Relaxed structures from a DFT study of interstitial Cl in Al2O3 (R-3c)

They can include metastable forms and reference structures, such as a clean host or a free molecule. Learned potentials proposed many of the starting structures, and made any amorphous part.

A periodic cell (Al76ClO114, charge -1), relaxed in r2SCAN:
191
Lattice="7.1392 9.6176 4.3319 11.8987 -1.3739 -4.3319 -4.7595 10.9915 -4.3319" pbc="T T T"
O 7.856 8.235 -7.606
O 5.492 9.77 -7.599
O 8.1 10.978 -7.553
Al 7.127 9.637 -6.726
Al 7.112 6.908 -6.325
Al 4.751 11.035 -6.261
Al 9.541 10.978 -6.244
O 10.968 5.523 -5.362
O 6.144 5.579 -5.406
O 8.768 6.703 -5.438
O 3.99 6.774 -5.406
O 11.159 8.346 -5.424
O 1.642 8.357 -5.412
O 6.405 8.37 -5.427
O 3.839 9.621 -5.43
O 8.606 9.605 -5.408
O 1.651 10.88 -5.423
O 6.422 10.887 -5.434
O 11.179 10.873 -5.416
O 4.042 12.452 -5.383
O 8.813 12.468 -5.407
O 6.261 13.72 -5.372
O 10.991 13.738 -5.407
O 8.832 15 -5.378
Al 7.184 4.17 -4.69
Al -0.008 8.249 -4.579
Al 4.751 8.246 -4.587
Al 9.508 8.208 -4.585
Al 2.391 12.375 -4.584
Al 7.153 12.357 -4.566
Al 11.945 12.371 -4.581
Al 9.544 16.497 -4.555
O 9.039 3.761 -4.531
Al 12.051 4.378 -4.368
Al 4.768 13.717 -4.169
Al 4.751 5.499 -4.09
Al -2.399 9.636 -4.111
Al 2.377 9.618 -4.101
Al 7.144 9.608 -4.1
Al 11.885 9.605 -4.108
Al 9.541 13.732 -4.074
Al 11.887 17.894 -4.091
Al 11.993 1.32 -4.001
Al 9.55 5.457 -4.016
O 15.017 15.514 -3.483
O 8.065 -0.009 -3.267
O 10.266 1.312 -3.287
O 5.65 4.133 -3.254
O 3.293 8.245 -3.252
O 8.059 8.225 -3.265
O 12.822 8.241 -3.255
O -1.463 8.261 -3.265
O 0.726 9.496 -3.255
O 5.488 9.501 -3.272
O 10.247 9.491 -3.26
O -1.638 11.101 -3.258
O 3.099 11.085 -3.259
O 7.883 11.091 -3.267
O 12.601 11.082 -3.256
O 0.924 12.346 -3.256
O 5.703 12.353 -3.257
O 3.118 13.63 -3.26
O 5.487 15.211 -3.26
O 12.781 16.532 -3.259
O 12.697 2.868 -3.229
O 3.091 5.386 -3.243
O 7.837 5.404 -3.245
O 12.786 5.485 -3.183
O 0.707 6.967 -3.238
O 5.47 6.991 -3.247
O 10.259 6.98 -3.235
O 10.456 12.361 -3.247
O -1.633 13.619 -3.246
O 7.893 13.619 -3.234
O 12.643 13.639 -3.236
O 10.254 15.229 -3.242
O 8.07 16.481 -3.233
O 10.244 17.758 -3.249
O 10.677 4.265 -3.07
O 7.676 2.7 -3.043
Al 9.456 2.889 -2.679
Al -2.489 6.925 -2.521
Al 4.758 2.748 -2.411
Al 14.323 2.741 -2.39
Al 2.374 6.876 -2.41
Al 7.126 6.86 -2.412
Al 11.92 6.89 -2.371
Al 14.224 10.889 -2.439
Al 0.009 10.985 -2.416
Al 4.762 10.99 -2.441
Al 9.527 10.978 -2.427
Al 7.132 15.099 -2.409
Al 11.891 15.14 -2.4
Al 9.527 19.243 -2.407
Al 2.375 15.096 -2.341
O 15.157 13.949 -2.037
Al 4.761 -0.002 -1.932
Al 2.381 4.121 -1.923
Al 7.106 4.094 -1.944
Al -0.019 8.235 -1.929
Al 4.766 8.238 -1.944
Al 9.522 8.229 -1.939
Al 14.295 8.218 -1.93
Al 2.387 12.367 -1.945
Al 7.14 12.351 -1.938
Al 11.898 12.369 -1.924
Al 16.204 12.536 -1.88
Al 0.014 16.489 -1.927
Al 4.747 16.475 -1.93
Al 9.502 16.488 -1.917
Al 11.933 4.095 -1.775
Cl -0.75 4.15 -1.177
O 4.037 18.023 -1.153
O 4.03 1.478 -1.093
O 1.47 2.731 -1.086
O 4.015 4.01 -1.08
O 8.813 4.021 -1.148
O 1.682 5.633 -1.057
O 6.41 5.596 -1.081
O 15.935 5.621 -1.09
O 3.861 6.867 -1.084
O 8.605 6.861 -1.085
O 13.38 6.882 -1.055
O 1.659 8.134 -1.095
O 6.417 8.116 -1.105
O 11.171 8.128 -1.087
O 15.941 8.141 -1.092
O 4.036 9.707 -1.099
O 8.801 9.71 -1.112
O 13.53 9.692 -1.094
O 6.241 10.947 -1.128
O 1.456 10.981 -1.095
O 10.976 10.978 -1.094
O 15.679 10.954 -1.113
O 4.054 12.206 -1.148
O 8.793 12.238 -1.091
O 13.523 12.213 -1.069
O 1.642 13.832 -1.115
O 6.412 13.844 -1.097
O 11.154 13.851 -1.088
O 8.585 15.113 -1.077
O 1.635 16.399 -1.12
O 6.402 16.378 -1.086
O 6.222 19.243 -1.087
O 6.169 2.756 -1.039
O 11.217 5.627 -1.028
O 3.838 15.11 -1.046
Al 2.352 17.91 -0.357
Al 2.379 9.619 -0.255
Al 7.152 9.585 -0.277
Al 16.663 9.637 -0.266
Al 2.414 1.366 -0.249
Al 4.78 5.473 -0.237
Al 9.525 5.481 -0.241
Al 11.892 9.598 -0.243
Al 4.76 13.673 -0.248
Al 9.515 13.737 -0.25
Al 4.776 2.745 0.25
Al 7.149 6.842 0.233
Al 2.487 6.9 0.243
Al 4.763 10.961 0.2
Al 9.553 10.976 0.204
Al 7.107 15.108 0.231
Al 11.907 6.861 0.263
Al 14.231 10.978 0.257
Al 2.487 15.164 0.47
O 3.267 13.49 0.921
O 7.914 10.813 1.034
O 5.542 12.404 0.976
O 8.07 13.714 1.05
O 5.49 4.232 1.085
O 3.332 5.497 1.092
O 8.066 5.475 1.082
O 5.498 6.767 1.069
O 10.256 6.751 1.079
O 7.871 8.338 1.061
O 12.628 8.345 1.09
O 3.148 8.365 1.078
O 5.702 9.608 1.06
O 10.435 9.596 1.061
O 3.11 10.824 1.064
O 12.579 10.851 1.075
O 10.241 12.465 1.076
O 5.429 15.02 1.053
Al 7.169 12.244 1.756
Al 4.78 8.249 1.915
Al 9.526 8.232 1.902
Al 7.157 9.607 2.382
O 6.208 8.28 3.215
O 8.799 9.526 3.227
O 6.437 11.104 3.222

A periodic cell (Al76ClO114, charge +1), relaxed in r2SCAN:
191
Lattice="7.1392 9.6176 4.3319 11.8987 -1.3739 -4.3319 -4.7595 10.9915 -4.3319" pbc="T T T"
O 7.881 8.127 -7.58
O 5.504 9.739 -7.588
O 8.09 10.944 -7.556
Al 7.14 9.582 -6.723
Al 7.142 6.846 -6.267
Al 4.769 10.99 -6.258
Al 9.53 10.976 -6.25
O 8.569 4.168 -6.11
O 6.224 5.487 -5.393
O 10.95 5.526 -5.396
O 8.781 6.694 -5.405
O 4.032 6.756 -5.404
O 6.414 8.339 -5.417
O 1.659 8.354 -5.416
O 11.163 8.352 -5.421
O 3.845 9.616 -5.424
O 8.601 9.599 -5.416
O 1.659 10.882 -5.428
O 6.422 10.869 -5.422
O 11.167 10.875 -5.42
O 4.053 12.464 -5.4
O 8.796 12.469 -5.426
O 6.228 13.727 -5.395
O 10.975 13.743 -5.417
O 8.805 15.009 -5.393
O 8.805 4.046 -4.71
Al 0.009 8.246 -4.59
Al 4.762 8.245 -4.576
Al 9.513 8.235 -4.58
Al 2.386 12.363 -4.585
Al 7.153 12.351 -4.575
Al 11.889 12.363 -4.583
Al 9.536 16.501 -4.56
Al 7.012 4.114 -4.443
Al 12.006 4.4 -4.394
Al 4.723 5.519 -4.076
Al -2.38 9.628 -4.109
Al 2.378 9.615 -4.1
Al 7.145 9.605 -4.092
Al 11.883 9.612 -4.104
Al 4.769 13.733 -4.086
Al 9.53 13.745 -4.088
Al 11.907 17.865 -4.08
Al 11.98 1.303 -3.971
Al 9.498 5.569 -3.966
O 15.007 15.267 -3.363
O 8.078 0.008 -3.269
O 10.268 1.279 -3.251
O 3.294 8.244 -3.25
O 8.064 8.234 -3.25
O -1.442 8.262 -3.273
O 0.732 9.501 -3.253
O 5.489 9.5 -3.264
O 10.244 9.506 -3.259
O -1.64 11.098 -3.257
O 3.103 11.095 -3.267
O 7.878 11.092 -3.26
O 12.589 11.099 -3.255
O 0.919 12.356 -3.255
O 5.697 12.354 -3.262
O 10.442 12.37 -3.251
O -1.655 13.624 -3.252
O 3.108 13.623 -3.263
O 7.885 13.621 -3.265
O 5.5 15.226 -3.254
O 12.645 2.882 -3.228
O 5.632 4.139 -3.213
O 3.081 5.385 -3.234
O 12.72 5.473 -3.176
O 0.714 6.967 -3.242
O 5.474 6.985 -3.237
O 10.272 7.014 -3.221
O 12.827 8.261 -3.247
O 12.632 13.628 -3.249
O 10.257 15.226 -3.241
O 8.08 16.489 -3.244
O 12.82 16.487 -3.24
O 10.259 17.755 -3.242
O 7.787 2.793 -3.093
O 10.521 4.214 -3.117
O 7.825 5.421 -3.132
Al -2.35 6.899 -2.532
Al 4.741 2.743 -2.388
Al 9.518 2.761 -2.379
Al 14.295 2.75 -2.396
Al 2.367 6.881 -2.401
Al 7.116 6.893 -2.372
Al 11.922 6.921 -2.355
Al 14.194 10.931 -2.429
Al 0.003 10.99 -2.418
Al 4.759 10.985 -2.445
Al 9.529 10.987 -2.422
Al 2.37 15.117 -2.444
Al 7.156 15.107 -2.432
Al 11.903 15.113 -2.402
Al 9.534 19.243 -2.411
Al 7.159 12.338 -1.953
Al 4.768 -0.003 -1.93
Al 2.368 4.133 -1.909
Al 7.136 4.129 -1.852
Al 4.751 8.244 -1.934
Al 14.301 8.242 -1.921
Al 0.001 8.257 -1.933
Al 9.522 8.25 -1.919
Al 2.364 12.364 -1.946
Al 11.892 12.376 -1.926
Al -0.001 16.498 -1.924
Al 4.768 16.501 -1.943
Al 9.526 16.485 -1.922
Al 11.909 4.123 -1.828
O 4.044 12.229 -1.157
O 4.031 1.481 -1.088
O 1.439 2.744 -1.072
O 4.008 4.012 -1.072
O 8.804 4.012 -1.056
Cl -0.851 4.167 -1.098
O 15.935 5.618 -1.077
O 3.843 6.876 -1.077
O 8.603 6.888 -1.064
O 13.377 6.895 -1.058
O 1.651 8.141 -1.079
O 6.405 8.133 -1.086
O 11.176 8.146 -1.072
O 15.945 8.14 -1.084
O 4.025 9.721 -1.096
O 8.8 9.726 -1.095
O 13.544 9.724 -1.088
O 1.451 10.994 -1.089
O 6.229 10.968 -1.103
O 10.984 10.991 -1.088
O 15.71 10.987 -1.149
O 8.798 12.244 -1.09
O 13.541 12.255 -1.065
O 6.44 13.832 -1.148
O 1.614 13.861 -1.132
O 11.169 13.854 -1.075
O 3.819 15.116 -1.15
O 8.607 15.104 -1.083
O 1.641 16.383 -1.108
O 6.427 16.381 -1.109
O 4.038 17.987 -1.102
O 6.225 19.241 -1.09
O 6.19 2.756 -1.048
O 1.657 5.637 -1.048
O 6.396 5.615 -1.041
O 11.196 5.635 -1.044
Al 4.774 13.742 -0.443
Al 7.152 9.6 -0.258
Al 16.664 9.628 -0.258
Al 2.384 17.862 -0.262
Al 2.405 1.362 -0.246
Al 4.755 5.491 -0.231
Al 9.526 5.511 -0.235
Al 2.37 9.631 -0.245
Al 11.905 9.618 -0.235
Al 9.521 13.724 -0.24
Al 4.76 2.746 0.25
Al 4.753 10.95 0.191
Al 9.551 10.976 0.214
Al 2.347 15.12 0.18
Al 7.153 15.105 0.196
Al 2.461 6.911 0.256
Al 7.136 6.867 0.255
Al 11.913 6.876 0.267
Al 14.269 10.997 0.254
O 3.196 13.601 0.861
O 5.475 14.976 0.912
O 7.907 10.824 1.049
O 5.505 12.43 1.001
O 5.476 4.239 1.076
O 3.309 5.506 1.095
O 8.068 5.5 1.073
O 5.486 6.769 1.093
O 10.258 6.762 1.087
O 7.87 8.347 1.085
O 3.135 8.38 1.089
O 12.639 8.359 1.089
O 5.694 9.618 1.077
O 10.447 9.612 1.077
O 3.107 10.87 1.064
O 12.616 10.881 1.085
O 10.235 12.469 1.088
O 8.051 13.712 1.071
Al 7.2 12.247 1.812
Al 9.528 8.244 1.917
Al 4.775 8.252 1.934
Al 4.529 13.591 2.031
Al 7.146 9.588 2.404
O 8.793 9.511 3.245
O 6.428 11.112 3.228
O 6.221 8.244 3.255

A periodic cell (Al76ClO114, charge +3), relaxed in r2SCAN:
191
Lattice="7.1392 9.6176 4.3319 11.8987 -1.3739 -4.3319 -4.7595 10.9915 -4.3319" pbc="T T T"
O 7.847 8.127 -7.57
O 5.481 9.729 -7.574
O 8.075 10.969 -7.584
Al 7.125 9.614 -6.737
Al 7.113 6.871 -6.258
Al 4.772 11 -6.255
Al 9.51 10.983 -6.259
O 8.812 4.247 -5.421
O 6.216 5.492 -5.412
O 8.782 6.744 -5.437
O 4.03 6.751 -5.394
O 6.398 8.352 -5.409
O 3.812 9.605 -5.406
O 8.585 9.611 -5.434
O 1.664 10.878 -5.39
O 6.406 10.872 -5.412
O 11.17 10.852 -5.421
O 4.031 12.471 -5.414
O 8.791 12.468 -5.419
O 6.217 13.713 -5.426
O 10.974 13.735 -5.416
O 8.786 15.008 -5.414
O 11.066 5.583 -5.306
O 11.2 8.23 -5.304
Al 7.125 4.116 -4.573
Al 11.929 4.053 -4.591
Al 4.756 8.236 -4.568
Al 9.443 8.25 -4.591
Al 2.39 12.388 -4.57
Al 7.136 12.353 -4.572
Al 11.9 12.379 -4.573
Al -0.001 8.243 -4.46
Al 9.575 16.431 -4.513
Al 11.906 1.343 -4.092
Al 9.458 5.448 -4.072
Al 4.761 5.488 -4.09
Al -2.438 9.612 -4.079
Al 7.107 9.625 -4.092
Al 2.402 9.669 -4.079
Al 11.887 9.692 -4.073
Al 4.759 13.733 -4.09
Al 9.519 13.709 -4.096
Al 11.903 17.864 -4.09
Al 11.897 6.87 -3.843
O 8.076 0.014 -3.253
O 10.26 1.257 -3.252
O 12.65 2.835 -3.263
O 7.877 2.868 -3.255
O 10.45 4.087 -3.292
O 12.661 5.346 -3.289
O 3.113 5.368 -3.256
O 10.196 6.969 -3.288
O 8.027 8.235 -3.263
O 12.835 8.293 -3.289
O 5.461 9.504 -3.253
O 10.212 9.514 -3.292
O 7.857 11.094 -3.252
O 0.933 12.378 -3.256
O 10.443 12.352 -3.255
O 7.872 13.606 -3.254
O 14.99 15.228 -3.255
O 5.681 4.124 -3.249
O 7.847 5.382 -3.244
O 0.729 6.981 -3.247
O 5.461 6.985 -3.241
O -1.459 8.243 -3.247
O 3.237 8.245 -3.247
O 0.728 9.506 -3.247
O -1.621 11.047 -3.247
O 3.114 11.122 -3.238
O 12.635 11.121 -3.244
O 5.684 12.37 -3.242
O -1.642 13.602 -3.24
O 3.109 13.635 -3.244
O 12.628 13.626 -3.249
O 5.456 15.215 -3.203
O 10.252 15.196 -3.235
O 8.075 16.438 -3.206
O 12.813 16.484 -3.244
O 10.27 17.727 -3.204
Al 7.139 17.861 -2.654
Al 9.52 2.737 -2.406
Al 14.302 2.726 -2.401
Al 4.762 2.771 -2.403
Al 2.402 6.82 -2.416
Al -2.435 6.873 -2.416
Al 7.107 6.859 -2.401
Al 0.031 11.037 -2.417
Al 4.762 11.003 -2.405
Al 9.508 10.995 -2.406
Al 14.285 11.023 -2.401
Al 7.13 15.036 -2.422
Al 2.358 15.104 -2.402
Al 11.916 15.098 -2.403
Al 9.589 19.265 -2.422
Al 11.919 4.042 -1.983
Al -0.001 8.243 -2.036
Al 9.439 8.265 -1.983
Al 14.336 8.302 -1.983
Al 4.788 0.066 -1.904
Al 2.39 4.099 -1.926
Al 7.135 4.115 -1.924
Al 4.755 8.254 -1.927
Al 7.139 12.349 -1.923
Al 2.393 12.386 -1.926
Al 11.894 12.371 -1.924
Al 16.668 12.362 -1.927
Al 9.56 16.427 -1.904
Al 0.006 16.487 -1.925
Al 4.687 16.479 -1.905
O 6.441 16.497 -1.188
O 8.667 17.938 -1.19
O 6.306 19.146 -1.189
O 4.036 1.49 -1.061
O 1.465 2.738 -1.078
O 6.215 2.75 -1.085
O -0.72 4.003 -1.101
O 4.033 4.012 -1.079
O 8.771 3.996 -1.071
O 11.017 5.337 -1.081
O 1.666 5.608 -1.105
O 6.407 5.611 -1.083
O 15.949 5.599 -1.071
O 3.812 6.882 -1.089
O 8.604 6.869 -1.082
Cl 11.898 6.871 -1.079
O 13.663 6.869 -1.085
O 6.402 8.135 -1.087
O 15.95 8.145 -1.094
O 11.015 8.399 -1.083
O 4.03 9.741 -1.102
O 8.767 9.74 -1.094
O 13.545 9.722 -1.082
O 1.448 11.004 -1.105
O 6.212 10.997 -1.08
O 10.973 11.014 -1.071
O 15.741 10.996 -1.087
O 4.034 12.265 -1.077
O 8.784 12.255 -1.083
O 13.553 12.254 -1.083
O 1.647 13.852 -1.079
O 6.412 13.877 -1.074
O 11.172 13.851 -1.085
O 3.83 15.116 -1.061
O 8.588 15.101 -1.059
O 1.649 16.373 -1.085
O 4.024 17.986 -1.058
O 1.528 8.166 -0.974
Al 2.422 9.678 -0.26
Al 2.386 1.375 -0.237
Al 4.77 5.487 -0.241
Al 9.442 5.474 -0.182
Al 7.13 9.625 -0.24
Al 16.668 9.621 -0.24
Al 11.918 9.696 -0.181
Al 4.754 13.745 -0.237
Al 9.532 13.718 -0.238
Al 2.354 17.859 -0.238
Al 4.764 2.753 0.242
Al 7.112 6.884 0.236
Al 4.781 11.014 0.239
Al 9.513 10.994 0.242
Al 14.303 11.007 0.237
Al 2.372 15.115 0.242
Al 2.449 6.841 0.259
Al 7.171 15.067 0.253
O 3.133 8.381 1.039
O 5.486 4.233 1.083
O 3.313 5.479 1.088
O 8.034 5.505 1.097
O 5.475 6.762 1.076
O 10.198 6.769 1.126
O 7.847 8.361 1.079
O 12.662 8.392 1.126
O 5.678 9.63 1.08
O 10.448 9.649 1.129
O 3.117 10.913 1.069
O 7.87 10.874 1.09
O 12.649 10.899 1.097
O 5.499 12.5 1.079
O 10.253 12.472 1.088
O 8.074 13.724 1.094
O 3.318 13.76 1.092
O 5.52 15.055 1.085
Al 4.767 8.25 1.925
Al 9.457 8.289 1.91
Al 7.147 12.356 1.927
Al 7.124 9.625 2.409
O 6.22 8.248 3.249
O 8.812 9.491 3.258
O 6.417 11.103 3.252

A periodic cell (Al76ClO114, charge +5), relaxed in r2SCAN:
191
Lattice="7.1392 9.6176 4.3319 11.8987 -1.3739 -4.3319 -4.7595 10.9915 -4.3319" pbc="T T T"
O 7.835 8.131 -7.573
O 5.468 9.733 -7.579
O 8.076 10.966 -7.586
Al 7.116 9.617 -6.742
Al 7.103 6.876 -6.262
Al 4.772 11.01 -6.253
Al 9.504 10.982 -6.263
O 8.827 4.246 -5.414
O 6.213 5.494 -5.417
O 8.786 6.737 -5.444
O 4.022 6.752 -5.405
O 6.395 8.358 -5.412
O 3.81 9.6 -5.417
O 8.588 9.614 -5.426
O 11.16 10.842 -5.414
O 1.676 10.881 -5.385
O 6.406 10.881 -5.413
O 4.046 12.498 -5.414
O 8.789 12.477 -5.422
O 10.966 13.736 -5.412
O 6.237 13.759 -5.415
O 8.773 15.031 -5.42
O 11.092 5.592 -5.308
O 11.194 8.207 -5.309
Al 11.943 4.046 -4.614
Al 7.121 4.122 -4.576
Al 4.753 8.234 -4.574
Al 9.43 8.243 -4.614
Al 2.399 12.401 -4.571
Al 7.14 12.356 -4.567
Al 11.906 12.381 -4.576
Al -0.001 8.244 -4.468
Al 9.557 16.387 -4.465
Al 11.907 1.333 -4.097
Al 9.45 5.441 -4.082
Al 4.761 5.482 -4.096
Al -2.451 9.616 -4.076
Al 7.098 9.63 -4.097
Al 2.412 9.68 -4.075
Al 11.883 9.705 -4.082
Al 4.765 13.748 -4.088
Al 9.524 13.683 -4.087
Al 11.887 17.863 -4.088
Al 11.897 6.87 -4.034
O 12.667 2.835 -3.277
O 7.894 2.885 -3.252
O 5.69 4.126 -3.251
O 3.118 5.356 -3.259
O 12.671 5.374 -3.29
O 10.215 6.948 -3.29
O 0.735 6.979 -3.261
O -1.464 8.24 -3.261
O 8.019 8.221 -3.277
O 12.807 8.288 -3.29
O 0.727 9.514 -3.261
O 5.457 9.506 -3.254
O 10.449 12.33 -3.252
O 0.941 12.389 -3.259
O 12.625 13.618 -3.252
O 14.977 15.231 -3.259
O 5.486 15.257 -3.259
O 10.22 17.732 -3.259
O 8.076 0.026 -3.249
O 10.265 1.272 -3.247
O 10.483 4.136 -3.237
O 7.846 5.39 -3.248
O 5.448 6.984 -3.244
O 3.233 8.248 -3.249
O 10.237 9.462 -3.237
O -1.621 11.043 -3.249
O 3.122 11.132 -3.241
O 7.866 11.083 -3.247
O 12.642 11.12 -3.248
O 5.693 12.381 -3.247
O -1.635 13.593 -3.244
O 7.881 13.601 -3.25
O 3.118 13.653 -3.25
O 10.242 15.18 -3.225
O 8.065 16.441 -3.206
O 12.793 16.485 -3.249
Al 7.138 17.862 -2.6
Al 9.529 2.75 -2.402
Al 14.322 2.71 -2.41
Al 4.772 2.775 -2.405
Al 2.415 6.809 -2.435
Al -2.452 6.869 -2.436
Al 7.082 6.85 -2.41
Al 4.769 11.011 -2.41
Al 9.514 10.982 -2.402
Al 0.034 11.054 -2.436
Al 14.288 11.05 -2.411
Al 7.133 15.034 -2.419
Al 2.349 15.112 -2.405
Al 11.914 15.089 -2.405
Al 9.59 19.271 -2.419
Al -0.001 8.244 -2.096
Al 11.959 3.995 -2.014
Al 9.377 8.254 -2.014
Al 14.357 8.361 -2.014
Al 4.806 0.061 -1.885
Al 2.391 4.089 -1.931
Al 7.149 4.126 -1.923
Al 4.756 8.261 -1.931
Al 7.146 12.345 -1.921
Al 2.401 12.393 -1.931
Al 11.896 12.355 -1.923
Al 16.673 12.359 -1.931
Al 9.547 16.416 -1.886
Al -0.009 16.495 -1.922
Al 4.682 16.498 -1.886
Cl 11.898 6.87 -1.572
O 6.441 16.507 -1.2
O 8.659 17.934 -1.201
O 6.314 19.142 -1.201
O 4.039 1.483 -1.073
O 1.461 2.734 -1.081
O 6.226 2.761 -1.086
O -0.723 4.006 -1.094
O 4.033 4.009 -1.085
O 8.818 4.05 -1.08
O 1.67 5.616 -1.111
O 6.411 5.618 -1.08
O 15.879 5.613 -1.08
O 3.807 6.897 -1.082
O 8.628 6.869 -1.088
O 6.409 8.133 -1.091
O 15.901 8.141 -1.083
O 4.03 9.737 -1.094
O 8.795 9.701 -1.083
O 13.532 9.702 -1.088
O 10.995 10.947 -1.08
O 1.439 11.005 -1.112
O 6.219 10.994 -1.081
O 15.735 10.992 -1.091
O 8.799 12.23 -1.082
O 13.557 12.248 -1.08
O 4.039 12.265 -1.08
O 11.174 13.836 -1.086
O 1.65 13.855 -1.085
O 6.407 13.883 -1.086
O 3.834 15.124 -1.073
O 8.584 15.09 -1.054
O 1.634 16.379 -1.086
O 4.015 17.995 -1.054
O 11.259 5.621 -0.99
O 13.298 6.941 -0.989
O 11.136 8.047 -0.989
O 1.508 8.185 -0.977
Al 2.421 9.695 -0.282
Al 2.39 1.375 -0.242
Al 4.766 5.482 -0.244
Al 7.129 9.621 -0.236
Al 16.664 9.624 -0.236
Al 4.752 13.749 -0.243
Al 9.538 13.704 -0.239
Al 2.338 17.862 -0.239
Al 9.411 5.512 -0.133
Al 11.965 9.702 -0.133
Al 4.769 2.758 0.237
Al 7.086 6.893 0.245
Al 4.789 11.02 0.234
Al 9.522 10.982 0.244
Al 14.323 11.026 0.245
Al 2.365 15.119 0.236
Al 2.46 6.839 0.251
Al 7.175 15.053 0.256
O 5.479 4.24 1.08
O 3.307 5.475 1.084
O 8.023 5.523 1.107
O 5.451 6.769 1.08
O 10.204 6.777 1.125
O 3.074 8.386 1.095
O 7.837 8.357 1.082
O 12.665 8.383 1.126
O 5.663 9.629 1.084
O 10.468 9.603 1.073
O 3.108 10.927 1.055
O 7.873 10.862 1.085
O 12.668 10.899 1.107
O 5.502 12.504 1.078
O 10.263 12.455 1.083
O 8.077 13.713 1.091
O 3.322 13.773 1.088
O 5.524 15.059 1.083
Al 4.752 8.253 1.93
Al 9.451 8.288 1.913
Al 7.15 12.347 1.922
Al 7.116 9.621 2.411
O 6.19 8.248 3.25
O 8.818 9.493 3.246
O 6.41 11.1 3.251
